Relaxed structures: InN

In InN, one In atom in 16 was replaced by Na, As or Pd. All runs used one cell of 32 atoms, in which the atoms and the lattice relaxed.

InN (Fm-3m), relaxed in r2SCAN+D3(BJ):
{"group": "Fm-3m", "cell": {"a": 4.639}, "sites": [["In", "4a", 0, 0, 0], ["N", "4b", 0, 0, 0.5]]}

Na substituting for In in InN (Fm-3m), 1 in 16, relaxed in r2SCAN:
{"group": "Im-3m", "cell": {"a": 9.313}, "sites": [["In", "6b", 0, 0, 0.5], ["In", "24h", 0, 0.248, 0.248], ["N", "8c", 0.25, 0.25, 0.25], ["N", "12d", 0, 0.25, 0.5], ["N", "12e", 0, 0, 0.2627], ["Na", "2a", 0, 0, 0]]}

Na substituting for In in InN (Fm-3m), 1 in 16, relaxed in PBEsol:
{"group": "Im-3m", "cell": {"a": 9.298}, "sites": [["In", "6b", 0, 0, 0.5], ["In", "24h", 0, 0.2481, 0.2481], ["N", "8c", 0.25, 0.25, 0.25], ["N", "12d", 0, 0.25, 0.5], ["N", "12e", 0, 0, 0.263], ["Na", "2a", 0, 0, 0]]}

Na substituting for In in InN (Fm-3m), 1 in 16, relaxed in r2SCAN+D3(BJ):
{"group": "Im-3m", "cell": {"a": 9.279}, "sites": [["In", "6b", 0, 0, 0.5], ["In", "24h", 0, 0.248, 0.248], ["N", "8c", 0.25, 0.25, 0.25], ["N", "12d", 0, 0.25, 0.5], ["N", "12e", 0, 0, 0.2623], ["Na", "2a", 0, 0, 0]]}

As substituting for In in InN (Fm-3m), 1 in 16, relaxed in r2SCAN:
{"group": "R3m", "cell": {"a": 13.182, "c": 8.119}, "sites": [["As", "3a", 0, 0, 0.9532], ["In", "9b", 0.0852, 0.1705, 0.6556], ["In", "9b", 0.1625, 0.0813, 0.3209], ["In", "9b", 0.1679, 0.3358, 0.3323], ["In", "18c", 0.0029, 0.2509, 0.0023], ["N", "3a", 0, 0, 0.4897], ["N", "9b", 0.0904, 0.1807, 0.1749], ["N", "9b", 0.1516, 0.0758, 0.8339], ["N", "9b", 0.1679, 0.3357, 0.8333], ["N", "18c", 0.0033, 0.2532, 0.5046]]}

As substituting for In in InN (Fm-3m), 1 in 16, relaxed in PBEsol:
{"group": "R3m", "cell": {"a": 13.154, "c": 8.087}, "sites": [["As", "3a", 0, 0, 0.9618], ["In", "9b", 0.0848, 0.1696, 0.6572], ["In", "9b", 0.1633, 0.0817, 0.3225], ["In", "9b", 0.1674, 0.3349, 0.3314], ["In", "18c", 0.0022, 0.2504, 0.0008], ["N", "3a", 0, 0, 0.4915], ["N", "9b", 0.0891, 0.1782, 0.1728], ["N", "9b", 0.1527, 0.0763, 0.836], ["N", "9b", 0.1676, 0.3352, 0.8326], ["N", "18c", 0.0026, 0.2523, 0.5036]]}

As substituting for In in InN (Fm-3m), 1 in 16, relaxed in r2SCAN+D3(BJ):
{"group": "R3m", "cell": {"a": 13.131, "c": 8.084}, "sites": [["As", "3a", 0, 0, 0.9554], ["In", "9b", 0.0851, 0.1703, 0.656], ["In", "9b", 0.1628, 0.0814, 0.3216], ["In", "9b", 0.1678, 0.3357, 0.3322], ["In", "18c", 0.0027, 0.2507, 0.002], ["N", "3a", 0, 0, 0.4912], ["N", "9b", 0.09, 0.1801, 0.1747], ["N", "9b", 0.1522, 0.0761, 0.8346], ["N", "9b", 0.1676, 0.3352, 0.8327], ["N", "18c", 0.0029, 0.2528, 0.5039]]}

As substituting for In in InN (Fm-3m), 1 in 16, relaxed in HSE06:
{"group": "R3m", "cell": {"a": 13.132, "c": 8.086}, "sites": [["As", "3a", 0, 0, 0.9535], ["In", "9b", 0.0852, 0.1704, 0.6553], ["In", "9b", 0.1621, 0.0811, 0.3196], ["In", "9b", 0.168, 0.3361, 0.3326], ["In", "18c", 0.0031, 0.2512, 0.0024], ["N", "3a", 0, 0, 0.4879], ["N", "9b", 0.091, 0.1821, 0.1753], ["N", "9b", 0.1509, 0.0755, 0.8331], ["N", "9b", 0.1681, 0.3362, 0.8337], ["N", "18c", 0.0037, 0.2536, 0.5054]]}

Pd substituting for In in InN (Fm-3m), 1 in 16, relaxed in r2SCAN:
{"group": "Im-3m", "cell": {"a": 9.286}, "sites": [["In", "6b", 0, 0, 0.5], ["In", "24h", 0, 0.2484, 0.2484], ["N", "8c", 0.25, 0.25, 0.25], ["N", "12d", 0, 0.25, 0.5], ["N", "12e", 0, 0, 0.2479], ["Pd", "2a", 0, 0, 0]]}

Pd substituting for In in InN (Fm-3m), 1 in 16, relaxed in PBEsol:
{"group": "Im-3m", "cell": {"a": 9.269}, "sites": [["In", "6b", 0, 0, 0.5], ["In", "24h", 0, 0.2483, 0.2483], ["N", "8c", 0.25, 0.25, 0.25], ["N", "12d", 0, 0.25, 0.5], ["N", "12e", 0, 0, 0.2447], ["Pd", "2a", 0, 0, 0]]}

Pd substituting for In in InN (Fm-3m), 1 in 16, relaxed in r2SCAN+D3(BJ):
{"group": "Im-3m", "cell": {"a": 9.253}, "sites": [["In", "6b", 0, 0, 0.5], ["In", "24h", 0, 0.2485, 0.2485], ["N", "8c", 0.25, 0.25, 0.25], ["N", "12d", 0, 0.25, 0.5], ["N", "12e", 0, 0, 0.2479], ["Pd", "2a", 0, 0, 0]]}
